Relaxed structures: Sr2LaRuO6

In Sr2LaRuO6, one La atom in 4 was replaced by Ca, Sc or Hf. All runs used one cell of 40 atoms, in which the atoms and the lattice relaxed.

Sr2LaRuO6 (R-3), spin-polarized, not the ground state, relaxed in PBEsol:
{"group": "R-3", "cell": {"a": 5.998, "c": 13.972}, "sites": [["La", "3a", 0, 0, 0], ["O", "18f", 0.0428, 0.6079, 0.2476], ["Ru", "3b", 0, 0, 0.5], ["Sr", "6c", 0, 0, 0.2643]]}

Ca substituting for La in Sr2LaRuO6 (R-3), 1 in 4, spin-polarized, not the ground state, relaxed in PBEsol:
{"group": "R-3", "cell": {"a": 11.892, "c": 13.941}, "sites": [["Ca", "3a", 0, 0, 0], ["La", "9e", 0, 0.5, 0], ["O", "18f", 0.0132, 0.2993, 0.7608], ["O", "18f", 0.0224, 0.8792, 0.4187], ["O", "18f", 0.0256, 0.8039, 0.7477], ["O", "18f", 0.0616, 0.1854, 0.9145], ["Ru", "3b", 0, 0, 0.5], ["Ru", "9d", 0, 0.5, 0.5], ["Sr", "6c", 0, 0, 0.2602], ["Sr", "18f", 0.011, 0.5072, 0.738]]}

Sc substituting for La in Sr2LaRuO6 (R-3), 1 in 4, spin-polarized, not the ground state, relaxed in PBEsol:
{"group": "R-3", "cell": {"a": 11.688, "c": 14.085}, "sites": [["La", "9e", 0, 0.5, 0], ["O", "18f", 0.0037, 0.715, 0.2214], ["O", "18f", 0.0178, 0.8745, 0.4184], ["O", "18f", 0.0357, 0.8044, 0.7384], ["O", "18f", 0.081, 0.1745, 0.9171], ["Ru", "3b", 0, 0, 0.5], ["Ru", "9d", 0, 0.5, 0.5], ["Sc", "3a", 0, 0, 0], ["Sr", "6c", 0, 0, 0.2644], ["Sr", "18f", 0.0204, 0.5084, 0.7459]]}

Hf substituting for La in Sr2LaRuO6 (R-3), 1 in 4, spin-polarized, not the ground state, relaxed in PBEsol:
{"group": "R-3", "cell": {"a": 11.705, "c": 14.101}, "sites": [["Hf", "3a", 0, 0, 0], ["La", "9e", 0, 0.5, 0], ["O", "18f", 0.0032, 0.7145, 0.222], ["O", "18f", 0.0207, 0.8756, 0.4188], ["O", "18f", 0.0354, 0.8042, 0.7386], ["O", "18f", 0.0785, 0.1718, 0.9176], ["Ru", "3b", 0, 0, 0.5], ["Ru", "9d", 0, 0.5, 0.5], ["Sr", "6c", 0, 0, 0.2674], ["Sr", "18f", 0.0144, 0.5055, 0.7476]]}
